NbWMoC3 (P-6m2)

NbWMoC3 was derived from NbWMoC3 (P3m1; itself made from MoC by substitution) by rearranging the Nb and W atoms into a pattern of space group P-6m2.

The geometry is from PBE (VASP, 520 eV cutoff) under symmetry constraints. Values from the machine-learned potential PET-OMat-S and PBEsol (GPAW) follow a separate relaxation.

Computing times, on virtual CPUs of a shared server
Method | k-points | One run
PBE (VASP) | 13×13×2 | not given
PBEsol (GPAW) | 13×13×2 | 2.2 min on 6 CPUs
r2SCAN (Quantum ESPRESSO) | 13×13×2 | not given
PET-OMat-S | n/a | under 1 s on 1 CPU
One run is the wall time to compute the 12-atom cell from scratch, at fixed geometry with those k-points, plus any analysis of its bands, orbitals and charges, which differs between methods.

The density of states is a broadened average over interpolated bands, and can be 20% or more from the value at the Fermi level itself. The formation energy's elemental references include diamond-cubic C. The k-mesh alone can make changes of about 3% in the density of states, so its trend here is hardly resolved.

Method | Formation energy (eV/atom) | Volume per atom (Å³) | Bulk modulus (GPa) | Density of states within 0.4 eV of E_F (states/eV per atom)
PBE | −0.198 | 10.83 | n/a | 0.39
PET-OMat-S | −0.206 | 10.89 | 328 | n/a
PBEsol | −0.232 | 10.54 | n/a | 0.38

It has no band gap in PBE.

At 0 K, PET-OMat-S finds no imaginary vibration in a supercell of 48 atoms. In PBE another ordering, of space group P3m1, lies 3 meV/atom lower.

The crystal is hexagonal (P-6m2). Its primitive cell in extended XYZ format, in Å:
12
Lattice="1.4798 -2.5631 0 -2.9596 0 0 0 0 -17.1301" pbc="T T T"
C -1.48 -0.854 -7.155
C -1.48 -0.854 -15.75
C -1.48 -0.854 -4.359
C -1.48 -0.854 -12.753
C -1.48 -0.854 -1.362
C -1.48 -0.854 -9.957
Nb 0 0 -2.848
Nb 0 0 -14.264
W 0 0 -11.387
W 0 0 -5.724
Mo 0 0 -8.556
Mo 0 0 -17.121